Relaxed structures: MgGeO3

One point defect at a time was put into MgGeO3: O vacancy; Mg vacancy. The perfect cell has 40 atoms. Its lattice was held, and the atoms relaxed.

A neutral Mg vacancy in MgGeO3 (R-3), 40-atom cell, spin-polarized, relaxed in PBEsol (VASP):
{"group": "R3", "cell": {"a": 9.923, "c": 13.759}, "sites": [["Ge", "3a", 0, 0, 0.1511], ["Ge", "3a", 0, 0, 0.8395], ["Ge", "9b", 0.0025, 0.5023, 0.1535], ["Ge", "9b", 0.0025, 0.5002, 0.8461], ["Mg", "3a", 0, 0, 0.3577], ["Mg", "9b", 0.0019, 0.5008, 0.6413], ["Mg", "9b", 0.0134, 0.506, 0.3574], ["O", "9b", 0.0074, 0.3188, 0.579], ["O", "9b", 0.009, 0.8103, 0.5775], ["O", "9b", 0.0107, 0.855, 0.2435], ["O", "9b", 0.0186, 0.1763, 0.0885], ["O", "9b", 0.0211, 0.6761, 0.087], ["O", "9b", 0.1565, 0.4798, 0.0899], ["O", "9b", 0.1629, 0.0147, 0.7605], ["O", "9b", 0.1744, 0.1537, 0.9125]]}
